Relaxed structures: YScGe2O7

One point defect at a time was put into YScGe2O7: O vacancy (site 2 of 4); O vacancy (site 3 of 4). The perfect cell has 33 atoms. Its lattice was held, and the atoms relaxed.

YScGe2O7 (C2), relaxed in HSE06:
{"group": "C2", "cell": {"a": 6.794, "b": 8.86, "c": 4.896, "beta": 101.76}, "sites": [["Ge", "4c", 0.228, 0.2934, 0.4108], ["O", "2b", 0, 0.2392, 0.5], ["O", "4c", 0.1012, 0.7999, 0.2714], ["O", "4c", 0.2144, 0.4593, 0.216], ["O", "4c", 0.241, 0.6381, 0.7972], ["Sc", "2a", 0, 0.6106, 0], ["Y", "2a", 0, 0.9985, 0]]}

A neutral O vacancy (site 2 of 4) in YScGe2O7 (C2), 33-atom cell, relaxed in HSE06:
32
Lattice="5.8018 0 4.7858 4.3887 -4.4302 -4.7985 4.3887 4.4302 -4.7985" pbc="T T T"
O 7.432 -1.787 -6.053
O 9.889 -0.359 -5.796
O 6.282 1.195 -5.78
Y 7.776 -0.022 -4.758
Sc 11.182 0.979 -4.824
O 6.082 -3.184 -3.842
O 9.302 1.223 -3.808
O 5.701 -0.35 -3.739
O 12.405 -0.364 -3.732
O 4.851 2.707 -3.514
Ge 5.518 -1.845 -2.856
Ge 12.293 -1.823 -2.765
Ge 8.934 2.613 -2.809
O 3.857 -2.381 -2.658
O 7.305 2.166 -2.302
O 10.71 -2.304 -2.197
Ge 8.941 -1.784 -2.163
Ge 2.265 -1.898 -2.04
Ge 5.638 2.622 -1.966
O 6.254 -1.772 -1.292
O 9.805 2.69 -1.294
O 2.232 -0.427 -1.104
O 8.567 -3.174 -1.007
O 8.955 -0.367 -0.972
O 5.255 1.238 -0.951
Sc 3.41 0.83 -0.11
Y 10.147 -4.35 -0.023
Y 6.868 -0.01 -0.042
Sc 10.172 0.993 -0.017
O 4.633 -0.363 1.03
O 8.364 1.246 1.019
O 7.145 -1.784 1.283

A neutral O vacancy (site 2 of 4) in YScGe2O7 (C2), 33-atom cell, relaxed in PBEsol:
32
Lattice="5.8129 0 4.8013 4.3709 -4.4077 -4.7821 4.3709 4.4077 -4.7821" pbc="T T T"
O 7.44 -1.77 -6.015
O 9.85 -0.336 -5.759
O 6.253 1.166 -5.77
Sc 11.155 0.962 -4.787
Y 7.751 -0.007 -4.723
O 6.086 -3.176 -3.816
O 9.292 1.198 -3.765
O 12.378 -0.352 -3.694
O 5.688 -0.324 -3.718
O 4.834 2.711 -3.52
Ge 5.502 -1.83 -2.833
Ge 8.932 2.607 -2.768
O 3.834 -2.412 -2.698
Ge 12.282 -1.813 -2.706
O 7.297 2.118 -2.254
Ge 8.927 -1.777 -2.151
O 10.707 -2.336 -2.094
Ge 2.241 -1.891 -2.051
Ge 5.613 2.617 -1.958
O 6.241 -1.756 -1.261
O 9.817 2.689 -1.248
O 2.227 -0.418 -1.098
O 8.536 -3.177 -0.995
O 8.945 -0.353 -0.943
O 5.242 1.217 -0.942
Sc 3.411 0.816 -0.101
Y 10.147 -4.291 0.002
Y 6.868 0.012 -0.035
Sc 10.163 0.988 0.014
O 4.644 -0.34 1.045
O 8.372 1.223 1.057
O 7.118 -1.764 1.287

A neutral O vacancy (site 2 of 4) in YScGe2O7 (C2), 33-atom cell, relaxed in r2SCAN:
32
Lattice="5.8421 0 4.7973 4.3936 -4.412 -4.7789 4.3936 4.412 -4.7789" pbc="T T T"
O 7.447 -1.772 -6.012
O 9.909 -0.347 -5.768
O 6.287 1.182 -5.768
Sc 11.21 0.967 -4.783
Y 7.793 -0.006 -4.718
O 6.116 -3.175 -3.806
O 9.341 1.214 -3.76
O 12.428 -0.364 -3.681
O 5.709 -0.339 -3.708
O 4.872 2.71 -3.51
Ge 5.528 -1.838 -2.829
Ge 8.965 2.608 -2.765
O 3.864 -2.406 -2.681
Ge 12.333 -1.82 -2.702
O 7.331 2.132 -2.273
O 10.757 -2.337 -2.109
Ge 2.274 -1.895 -2.051
Ge 8.985 -1.783 -2.15
Ge 5.657 2.618 -1.963
O 6.257 -1.759 -1.263
O 9.839 2.69 -1.253
O 2.253 -0.427 -1.105
O 8.579 -3.169 -0.999
O 8.998 -0.367 -0.952
O 5.269 1.232 -0.947
Sc 3.431 0.822 -0.099
Y 10.197 -4.295 -0.001
Y 6.901 0.01 -0.031
Sc 10.217 0.989 0.013
O 4.663 -0.35 1.052
O 8.413 1.234 1.06
O 7.183 -1.769 1.293

A neutral O vacancy (site 3 of 4) in YScGe2O7 (C2), 33-atom cell, relaxed in HSE06:
32
Lattice="5.8018 0 4.7858 4.3887 -4.4302 -4.7985 4.3887 4.4302 -4.7985" pbc="T T T"
O 7.291 -1.775 -6.109
O 9.926 -0.424 -5.781
O 6.285 1.244 -5.825
Y 7.824 0.016 -4.792
Sc 4.476 1.009 -4.846
Sc 11.116 1.039 -4.77
O 5.858 -3.168 -3.843
O 12.402 -0.365 -3.761
O 5.703 -0.31 -3.757
O 9.299 1.281 -3.802
O 8.17 -1.808 -3.507
O 4.93 2.617 -3.437
Ge 12.303 -1.862 -2.879
Ge 5.501 -1.779 -2.842
Ge 8.788 2.773 -2.835
O 10.671 -2.438 -2.577
O 3.862 -2.184 -2.415
Ge 9.087 -1.909 -2.026
Ge 2.197 -1.77 -2.019
O 7.316 1.869 -1.995
Ge 5.665 2.491 -1.859
O 6.358 -1.766 -1.322
O 9.827 2.641 -1.318
O 9.1 -0.425 -1.103
O 8.626 -3.231 -0.986
O 2.104 -0.335 -1.026
O 5.133 1.117 -0.847
Y 7.038 0.076 -0.267
Sc 3.237 1.057 -0.066
Y 10.137 4.354 0.031
O 8.463 1.215 0.958
O 7.223 -1.655 1.209

A neutral O vacancy (site 3 of 4) in YScGe2O7 (C2), 33-atom cell, relaxed in PBEsol:
32
Lattice="5.8129 0 4.8013 4.3709 -4.4077 -4.7821 4.3709 4.4077 -4.7821" pbc="T T T"
O 7.271 -1.757 -6.07
O 6.251 1.208 -5.811
O 9.891 -0.403 -5.744
Y 7.806 0.037 -4.766
Sc 4.457 0.996 -4.829
Sc 11.091 1.027 -4.734
O 5.853 -3.166 -3.81
O 9.29 1.274 -3.767
O 12.381 -0.35 -3.727
O 5.692 -0.287 -3.732
O 8.141 -1.787 -3.494
O 4.907 2.611 -3.432
Ge 12.288 -1.853 -2.834
Ge 5.49 -1.764 -2.81
Ge 8.791 2.788 -2.806
O 10.651 -2.475 -2.562
O 3.846 -2.225 -2.392
Ge 9.063 -1.9 -2.007
Ge 2.167 -1.764 -2.015
O 7.318 1.856 -1.957
Ge 5.651 2.483 -1.848
O 6.362 -1.75 -1.286
O 9.853 2.639 -1.286
O 9.093 -0.41 -1.073
O 8.603 -3.239 -0.97
O 2.098 -0.322 -1.01
O 5.122 1.093 -0.835
Y 7.03 0.093 -0.239
Sc 3.234 1.052 -0.059
Y 10.13 4.35 0.07
O 8.475 1.186 0.996
O 7.216 -1.639 1.213

A neutral O vacancy (site 3 of 4) in YScGe2O7 (C2), 33-atom cell, relaxed in r2SCAN:
32
Lattice="5.8421 0 4.7973 4.3936 -4.412 -4.7789 4.3936 4.412 -4.7789" pbc="T T T"
O 7.297 -1.764 -6.067
O 6.282 1.231 -5.811
O 9.95 -0.416 -5.747
Y 7.842 0.036 -4.761
Sc 4.477 1.003 -4.83
Sc 11.148 1.027 -4.728
O 5.891 -3.164 -3.804
O 9.336 1.284 -3.758
O 12.437 -0.363 -3.712
O 5.712 -0.302 -3.726
O 8.204 -1.792 -3.482
O 4.944 2.614 -3.427
Ge 12.346 -1.86 -2.823
Ge 5.516 -1.772 -2.81
Ge 8.819 2.782 -2.804
O 10.711 -2.461 -2.543
O 3.873 -2.221 -2.405
Ge 9.124 -1.9 -2.006
Ge 2.209 -1.767 -2.021
O 7.343 1.86 -1.981
Ge 5.686 2.484 -1.854
O 6.372 -1.753 -1.289
O 9.853 2.642 -1.285
O 9.141 -0.417 -1.079
O 8.648 -3.221 -0.967
O 2.117 -0.333 -1.026
O 5.15 1.107 -0.844
Y 7.066 0.09 -0.237
Sc 3.26 1.041 -0.05
Y 10.18 4.358 0.065
O 8.514 1.198 1.001
O 7.269 -1.647 1.223
